Relaxed structures: FeC4O4

In FeC4O4, every C atom was replaced by Si or Ge. Each began in the structure of FeC4O4, and the atoms and the lattice relaxed within its symmetry.

FeSi4O4 (Cmmm), spin-polarized, unstable to distortion according to a learned potential, relaxed in rev-vdW-DF2 (VASP):
{"group": "Cmmm", "cell": {"a": 6.979, "b": 10.953, "c": 2.773}, "sites": [["Fe", "2a", 0, 0, 0], ["O", "4e", 0.25, 0.25, 0], ["O", "4i", 0, 0.3976, 0], ["Si", "4g", 0.1927, 0.5, 0], ["Si", "4i", 0, 0.2283, 0]]}

FeGe4O4 (Ibam), unstable to distortion according to a learned potential, relaxed in rev-vdW-DF2 (VASP) (doubtful: two programs disagree under rev-vdW-DF2):
{"group": "Ibam", "cell": {"a": 6.657, "b": 13.373, "c": 6.307}, "sites": [["Fe", "4c", 0, 0, 0], ["Ge", "8j", 0.2033, 0.1379, 0], ["Ge", "8j", 0.2226, 0.3998, 0], ["O", "8j", 0.0416, 0.4058, 0.5], ["O", "8j", 0.2315, 0.2333, 0.5]]}
